Relaxed structures: Sc2Pt3Al

One point defect at a time was put into Sc2Pt3Al: Sc-on-Al antisite; Al-on-Pt antisite; O interstitial. The perfect cell has 24 atoms. Its lattice was held, and the atoms relaxed.

Sc2Pt3Al (R-3m), relaxed in r2SCAN:
{"group": "R-3m", "cell": {"a": 5.404, "c": 12.024}, "sites": [["Al", "3a", 0, 0, 0], ["Pt", "9d", 0, 0.5, 0.5], ["Sc", "6c", 0, 0, 0.3723]]}

Sc2Pt3Al (R-3m), relaxed in PBEsol:
{"group": "R-3m", "cell": {"a": 5.367, "c": 12.006}, "sites": [["Al", "3a", 0, 0, 0], ["Pt", "9d", 0, 0.5, 0.5], ["Sc", "6c", 0, 0, 0.3729]]}

Sc2Pt3Al (R-3m), relaxed in r2SCAN+rVV10:
{"group": "R-3m", "cell": {"a": 5.387, "c": 11.992}, "sites": [["Al", "3a", 0, 0, 0], ["Pt", "9d", 0, 0.5, 0.5], ["Sc", "6c", 0, 0, 0.3726]]}

A neutral Sc-on-Al antisite in Sc2Pt3Al (R-3m), 24-atom cell, relaxed in r2SCAN:
{"group": "R-3m", "cell": {"a": 10.807, "c": 12.024}, "sites": [["Al", "9e", 0, 0.5, 0], ["Pt", "18g", 0, 0.249, 0.5], ["Pt", "18h", 0.084, 0.168, 0.171], ["Sc", "3a", 0, 0, 0], ["Sc", "6c", 0, 0, 0.3752], ["Sc", "18h", 0.0061, 0.503, 0.3728]]}

A neutral Sc-on-Al antisite in Sc2Pt3Al (R-3m), 24-atom cell, relaxed in PBEsol:
{"group": "R-3m", "cell": {"a": 10.734, "c": 12.006}, "sites": [["Al", "9e", 0, 0.5, 0], ["Pt", "18g", 0, 0.2491, 0.5], ["Pt", "18h", 0.0839, 0.1677, 0.1709], ["Sc", "3a", 0, 0, 0], ["Sc", "6c", 0, 0, 0.376], ["Sc", "18h", 0.0054, 0.5027, 0.3736]]}

A neutral Sc-on-Al antisite in Sc2Pt3Al (R-3m), 24-atom cell, relaxed in r2SCAN+rVV10:
{"group": "R-3m", "cell": {"a": 10.773, "c": 11.992}, "sites": [["Al", "9e", 0, 0.5, 0], ["Pt", "18g", 0, 0.249, 0.5], ["Pt", "18h", 0.084, 0.1679, 0.1709], ["Sc", "3a", 0, 0, 0], ["Sc", "6c", 0, 0, 0.3755], ["Sc", "18h", 0.0058, 0.5029, 0.3731]]}

A neutral Al-on-Pt antisite in Sc2Pt3Al (R-3m), 24-atom cell, relaxed in r2SCAN:
{"group": "C2/m", "cell": {"a": 10.158, "b": 10.807, "c": 7.416, "beta": 95.18}, "sites": [["Al", "2b", 0, 0.5, 0], ["Al", "4h", 0, 0.254, 0.5], ["Al", "4i", 0.2439, 0, 0.0021], ["Pt", "2a", 0, 0, 0], ["Pt", "4f", 0.25, 0.25, 0.5], ["Pt", "8j", 0.1124, 0.3731, 0.7665], ["Pt", "8j", 0.123, 0.1245, 0.7458], ["Sc", "4i", 0.1179, 0, 0.3725], ["Sc", "4i", 0.1294, 0.5, 0.3819], ["Sc", "8j", 0.1295, 0.2455, 0.132]]}

A neutral Al-on-Pt antisite in Sc2Pt3Al (R-3m), 24-atom cell, relaxed in PBEsol:
{"group": "C2/m", "cell": {"a": 10.123, "b": 10.734, "c": 7.377, "beta": 94.89}, "sites": [["Al", "2b", 0, 0.5, 0], ["Al", "4h", 0, 0.2538, 0.5], ["Al", "4i", 0.2442, 0, 0.0024], ["Pt", "2a", 0, 0, 0], ["Pt", "4f", 0.25, 0.25, 0.5], ["Pt", "8j", 0.1137, 0.3733, 0.765], ["Pt", "8j", 0.1233, 0.1246, 0.7463], ["Sc", "4i", 0.1184, 0, 0.373], ["Sc", "4i", 0.1297, 0.5, 0.3829], ["Sc", "8j", 0.1288, 0.2451, 0.1315]]}

A neutral Al-on-Pt antisite in Sc2Pt3Al (R-3m), 24-atom cell, relaxed in r2SCAN+rVV10:
{"group": "C2/m", "cell": {"a": 10.129, "b": 10.773, "c": 7.394, "beta": 95.15}, "sites": [["Al", "2b", 0, 0.5, 0], ["Al", "4h", 0, 0.2539, 0.5], ["Al", "4i", 0.2441, 0, 0.002], ["Pt", "2a", 0, 0, 0], ["Pt", "4f", 0.25, 0.25, 0.5], ["Pt", "8j", 0.1129, 0.3731, 0.766], ["Pt", "8j", 0.123, 0.1245, 0.7459], ["Sc", "4i", 0.1187, 0, 0.3729], ["Sc", "4i", 0.1293, 0.5, 0.3821], ["Sc", "8j", 0.1292, 0.2454, 0.1317]]}

A neutral O interstitial in Sc2Pt3Al (R-3m), 24-atom cell, relaxed in r2SCAN:
25
Lattice="0 -6.2397 -4.0081 -5.4037 3.1198 -4.0081 5.4037 3.1198 -4.0081" pbc="T T T"
Pt -0.141 -1.565 -9.98
Pt 1.419 0.662 -10.005
Sc 2.684 -1.58 -8.485
Sc -2.774 -1.518 -8.508
Sc 0.015 3.066 -8.549
Al 0.027 -3.065 -8.03
Al 0.034 6.179 -7.974
Sc -0.016 -0.022 -7.575
Pt -1.267 2.261 -6.323
Pt 1.41 -2.46 -6.079
Pt -2.854 0.009 -6.122
Pt 2.559 0.004 -6.054
Pt 4.098 -2.253 -6.025
Pt -1.271 -2.186 -6.001
Pt 1.437 2.491 -6.05
Pt 4.13 2.217 -5.929
Pt -0.117 -4.642 -5.728
Sc 0.015 -0.08 -4.52
Al 2.626 -1.557 -4.077
Al -2.691 -1.533 -4.021
O -0.875 1.612 -4.021
Sc -0.061 -3.13 -3.502
Sc -2.786 1.537 -3.523
Sc 2.767 1.522 -3.543
Pt 1.43 -0.635 -2.017

A neutral O interstitial in Sc2Pt3Al (R-3m), 24-atom cell, relaxed in PBEsol:
25
Lattice="0 -6.1972 -4.0021 -5.367 3.0986 -4.0021 5.367 3.0986 -4.0021" pbc="T T T"
Pt -0.127 -1.549 -9.969
Pt 1.403 0.671 -9.992
Sc 2.669 -1.565 -8.477
Sc -2.751 -1.509 -8.502
Sc 0.004 3.049 -8.537
Al 0.028 -3.042 -8.018
Al 0.028 6.144 -7.965
Sc -0.013 -0.016 -7.558
Pt -1.268 2.255 -6.285
Pt 1.398 -2.43 -6.066
Pt -2.822 0.008 -6.109
Pt -1.268 -2.184 -5.993
Pt 4.069 -2.24 -6.016
Pt 2.556 0.006 -6.043
Pt 1.419 2.462 -6.04
Pt 4.094 2.212 -5.924
Pt -0.104 -4.614 -5.748
Sc 0.024 -0.085 -4.523
Al 2.617 -1.548 -4.067
Al -2.673 -1.522 -4.015
O -0.88 1.582 -4.015
Sc -0.053 -3.116 -3.496
Sc -2.776 1.531 -3.508
Sc 2.745 1.515 -3.531
Pt 1.41 -0.649 -2.014

A neutral O interstitial in Sc2Pt3Al (R-3m), 24-atom cell, relaxed in r2SCAN+rVV10:
25
Lattice="0 -6.2199 -3.9975 -5.3866 3.11 -3.9975 5.3866 3.11 -3.9975" pbc="T T T"
Pt -0.139 -1.56 -9.956
Pt 1.413 0.662 -9.979
Sc 2.677 -1.573 -8.465
Sc -2.763 -1.515 -8.488
Sc 0.012 3.059 -8.528
Al 0.028 -3.053 -8.008
Al 0.032 6.162 -7.954
Sc -0.015 -0.019 -7.552
Pt -1.264 2.253 -6.298
Pt 1.405 -2.451 -6.06
Pt -2.843 0.009 -6.102
Pt -1.269 -2.182 -5.987
Pt 4.085 -2.246 -6.009
Pt 2.553 0.003 -6.038
Pt 1.431 2.479 -6.032
Pt 4.116 2.212 -5.917
Pt -0.118 -4.629 -5.721
Sc 0.017 -0.083 -4.511
Al 2.62 -1.552 -4.065
Al -2.682 -1.527 -4.011
O -0.873 1.606 -4.011
Sc -0.058 -3.121 -3.491
Sc -2.781 1.532 -3.51
Sc 2.755 1.519 -3.531
Pt 1.424 -0.635 -2.012
